Relaxed structures: PbSnZnTe3

In PbSnZnTe3, every Te atom was replaced by S or Se. Each began in the structure of PbSnZnTe3, and the atoms and the lattice relaxed within its symmetry.

PbSnZnTe3 (I4mm), unstable to distortion according to a learned potential, relaxed in PBEsol (our DFT code):
{"group": "I4mm", "cell": {"a": 4.408, "c": 18.139}, "sites": [["Pb", "2a", 0, 0, 0.1647], ["Sn", "2a", 0, 0, 0.4984], ["Te", "2a", 0, 0, 0.3357], ["Te", "2a", 0, 0, 0.6831], ["Te", "2a", 0, 0, 0.9851], ["Zn", "2a", 0, 0, 0.8331]]}

PbSnZnTe3 (I4mm), unstable to distortion according to a learned potential, relaxed in MS-PBEl (VASP):
{"group": "I4mm", "cell": {"a": 4.455, "c": 18.271}, "sites": [["Pb", "2a", 0, 0, 0.1653], ["Sn", "2a", 0, 0, 0.4971], ["Te", "2a", 0, 0, 0.3354], ["Te", "2a", 0, 0, 0.6832], ["Te", "2a", 0, 0, 0.9851], ["Zn", "2a", 0, 0, 0.834]]}

PbSnZnTe3 (I4mm), unstable to distortion according to a learned potential, relaxed in r2SCAN+SOC (our DFT code):
{"group": "I4mm", "cell": {"a": 4.483, "c": 18.377}, "sites": [["Pb", "2a", 0, 0, 0.1663], ["Sn", "2a", 0, 0, 0.4949], ["Te", "2a", 0, 0, 0.3359], ["Te", "2a", 0, 0, 0.6855], ["Te", "2a", 0, 0, 0.984], ["Zn", "2a", 0, 0, 0.8334]]}

PbSnZnTe3 (I4mm), unstable to distortion according to a learned potential, relaxed in HSEsol+SOC (our DFT code):
{"group": "I4mm", "cell": {"a": 4.415, "c": 18.112}, "sites": [["Pb", "2a", 0, 0, 0.1659], ["Sn", "2a", 0, 0, 0.4965], ["Te", "2a", 0, 0, 0.3358], ["Te", "2a", 0, 0, 0.6837], ["Te", "2a", 0, 0, 0.9849], ["Zn", "2a", 0, 0, 0.8332]]}

PbSnZnS3 (I4mm), unstable to distortion according to a learned potential, relaxed in r2SCAN (our DFT code):
{"group": "I4mm", "cell": {"a": 4.095, "c": 17.054}, "sites": [["Pb", "2a", 0, 0, 0.1751], ["S", "2a", 0, 0, 0.3356], ["S", "2a", 0, 0, 0.7009], ["S", "2a", 0, 0, 0.9699], ["Sn", "2a", 0, 0, 0.4836], ["Zn", "2a", 0, 0, 0.8349]]}

PbSnZnS3 (I4mm), unstable to distortion according to a learned potential, relaxed in MS-PBEl (VASP):
{"group": "I4mm", "cell": {"a": 4.127, "c": 17.168}, "sites": [["Pb", "2a", 0, 0, 0.1772], ["S", "2a", 0, 0, 0.3353], ["S", "2a", 0, 0, 0.7004], ["S", "2a", 0, 0, 0.9697], ["Sn", "2a", 0, 0, 0.4829], ["Zn", "2a", 0, 0, 0.8345]]}

PbSnZnS3 (I4mm), unstable to distortion according to a learned potential, relaxed in r2SCAN+SOC (our DFT code):
{"group": "I4mm", "cell": {"a": 4.09, "c": 17.088}, "sites": [["Pb", "2a", 0, 0, 0.1758], ["S", "2a", 0, 0, 0.3353], ["S", "2a", 0, 0, 0.7011], ["S", "2a", 0, 0, 0.9694], ["Sn", "2a", 0, 0, 0.4834], ["Zn", "2a", 0, 0, 0.8349]]}

PbSnZnS3 (I4mm), unstable to distortion according to a learned potential, relaxed in HSEsol+SOC (our DFT code):
{"group": "I4mm", "cell": {"a": 4.037, "c": 16.818}, "sites": [["Pb", "2a", 0, 0, 0.1745], ["S", "2a", 0, 0, 0.3352], ["S", "2a", 0, 0, 0.699], ["S", "2a", 0, 0, 0.9715], ["Sn", "2a", 0, 0, 0.4851], ["Zn", "2a", 0, 0, 0.8348]]}

PbSnZnSe3 (I4mm), unstable to distortion according to a learned potential, relaxed in PBEsol (our DFT code):
{"group": "I4mm", "cell": {"a": 4.18, "c": 17.158}, "sites": [["Pb", "2a", 0, 0, 0.1676], ["Se", "2a", 0, 0, 0.3355], ["Se", "2a", 0, 0, 0.6906], ["Se", "2a", 0, 0, 0.9799], ["Sn", "2a", 0, 0, 0.4922], ["Zn", "2a", 0, 0, 0.8341]]}

PbSnZnSe3 (I4mm), unstable to distortion according to a learned potential, relaxed in MS-PBEl (VASP):
{"group": "I4mm", "cell": {"a": 4.258, "c": 17.423}, "sites": [["Pb", "2a", 0, 0, 0.1699], ["Se", "2a", 0, 0, 0.3348], ["Se", "2a", 0, 0, 0.6928], ["Se", "2a", 0, 0, 0.9785], ["Sn", "2a", 0, 0, 0.4886], ["Zn", "2a", 0, 0, 0.8355]]}

PbSnZnSe3 (I4mm), unstable to distortion according to a learned potential, relaxed in r2SCAN+SOC (our DFT code):
{"group": "I4mm", "cell": {"a": 4.244, "c": 17.47}, "sites": [["Pb", "2a", 0, 0, 0.1712], ["Se", "2a", 0, 0, 0.3353], ["Se", "2a", 0, 0, 0.6947], ["Se", "2a", 0, 0, 0.9763], ["Sn", "2a", 0, 0, 0.4879], ["Zn", "2a", 0, 0, 0.8347]]}

PbSnZnSe3 (I4mm), unstable to distortion according to a learned potential, relaxed in HSEsol+SOC (our DFT code):
{"group": "I4mm", "cell": {"a": 4.187, "c": 17.189}, "sites": [["Pb", "2a", 0, 0, 0.1701], ["Se", "2a", 0, 0, 0.3352], ["Se", "2a", 0, 0, 0.6921], ["Se", "2a", 0, 0, 0.9783], ["Sn", "2a", 0, 0, 0.4899], ["Zn", "2a", 0, 0, 0.8344]]}
